Relaxed structures: Co2Pd3Ni4

In Co2Pd3Ni4, every Ni atom was replaced by Mn, Fe or Pt. Each began in the structure of Co2Pd3Ni4, and the atoms and the lattice relaxed within its symmetry.

Co2Pd3Pt4 (C2/m), held on the lattice of Co2Pd3Ni4, spin-polarized, relaxed in PBEsol (VASP):
{"group": "C2/m", "cell": {"a": 10.796, "b": 3.612, "c": 5.775, "beta": 107.59}, "sites": [["Co", "4i", 0.224, 0, 0.3382], ["Pd", "2a", 0, 0, 0], ["Pd", "4i", 0.063, 0.5, 0.3371], ["Pt", "4i", 0.1172, 0, 0.6577], ["Pt", "4i", 0.1667, 0.5, 0.9972]]}
